Computed properties of SnSi2Ge2C (Pc)

This crystal was derived from SnGe4C (Cm; itself made from Ge by substitution) by making a 2 + 2 superlattice of Ge and Si (010) planes (on the ordered crystal's own axes).

Method
We optimised the atoms and lattice with plane-wave r2SCAN in VASP, keeping the symmetry.

Computing times, on virtual CPUs of a shared Intel Xeon server
Method | k-points | One run
r2SCAN (VASP) | 6×4×3 | not given
r2SCAN (GPAW) | 6×4×3 | 9.3 min on 8 CPUs
HSE06 (VASP) | 6×4×4 | not given
One run is the wall time to compute the 24-atom cell from scratch, at fixed geometry with those k-points, plus any analysis of its bands, orbitals and charges, which differs between methods. HSE06 (VASP) takes its exact exchange from every second k-point along each axis.

The formation energy's elemental references include diamond-cubic C. The density of states is a broadened average over interpolated bands, and can be 20% or more from the value at the Fermi level itself. A review of the runs doubts the density of states from r2SCAN (VASP), as the k-mesh, or the interpolation on it, may be too coarse.

Structure
data_SnSi2Ge2C
_symmetry_space_group_name_H-M 'Pc'
_symmetry_Int_Tables_number 7
_cell_length_a 5.4
_cell_length_b 7.485
_cell_length_c 12.599
_cell_angle_alpha 90
_cell_angle_beta 114.85
_cell_angle_gamma 90
loop_
_atom_site_label
_atom_site_fract_x
_atom_site_fract_y
_atom_site_fract_z
C1 0.0232 0.6049 0.0138
C2 0.0244 0.1431 0.0098
Si1 0.2009 0.375 0.0045
Ge1 0.2028 0.1226 0.506
Si2 0.2826 0.6223 0.3341
Ge2 0.3094 0.1255 0.3368
Si3 0.6557 0.3808 0.1512
Ge3 0.6766 0.1314 0.6521
Si4 0.9299 0.6149 0.1425
Ge4 0.9251 0.1341 0.1451
Sn1 0.6363 0.3846 0.3528
Sn2 0.6331 0.1367 0.8513

Stability
In r2SCAN it is unstable against its elements.

Properties
Property | r2SCAN
Formation energy (eV/atom) | 0.340
Volume per atom (Å³) | 19.25
Density of states within 0.4 eV of E_F (states/eV per atom) | 0.12

It has no band gap in r2SCAN. It has none in HSE06 either. The machine-learned potential MACE-MPA-0 has no result, as it relaxes the crystal to another structure.